Relaxed structures: SrPdF6

In SrPdF6, every F atom was replaced by Cl or Br. Each began in the structure of SrPdF6, and the atoms and the lattice relaxed within its symmetry.

SrPdF6 (R-3m), relaxed in N12 (VASP):
{"group": "R-3m", "cell": {"a": 7.233, "c": 6.909}, "sites": [["F", "18h", 0.0968, 0.5484, 0.3403], ["Pd", "3b", 0, 0, 0.5], ["Sr", "3a", 0, 0, 0]]}

SrPdCl6 (R-3m), unstable to distortion according to a learned potential, relaxed in PBEsol (Quantum ESPRESSO):
{"group": "R-3m", "cell": {"a": 10.117, "c": 7.227}, "sites": [["Cl", "18h", 0.1073, 0.2146, 0.689], ["Pd", "3b", 0, 0, 0.5], ["Sr", "3a", 0, 0, 0]]}

SrPdCl6 (R-3m), unstable to distortion according to a learned potential, relaxed in HSE06 (VASP) (doubtful: it relaxed to a cell whose proportions differ from the given one's by over 8%):
{"group": "R-3m", "cell": {"a": 11.096, "c": 7.177}, "sites": [["Cl", "18h", 0.098, 0.196, 0.6883], ["Pd", "3b", 0, 0, 0.5], ["Sr", "3a", 0, 0, 0]]}

SrPdBr6 (R-3m), unstable to distortion according to a learned potential, relaxed in PBEsol (Quantum ESPRESSO):
{"group": "R-3m", "cell": {"a": 10.92, "c": 7.424}, "sites": [["Br", "18h", 0.1077, 0.2155, 0.6922], ["Pd", "3b", 0, 0, 0.5], ["Sr", "3a", 0, 0, 0]]}

SrPdBr6 (R-3m), unstable to distortion according to a learned potential, relaxed in HSE06 (VASP) (doubtful: it relaxed to a cell whose proportions differ from the given one's by over 8%):
{"group": "R-3m", "cell": {"a": 11.973, "c": 7.425}, "sites": [["Br", "18h", 0.098, 0.196, 0.6916], ["Pd", "3b", 0, 0, 0.5], ["Sr", "3a", 0, 0, 0]]}
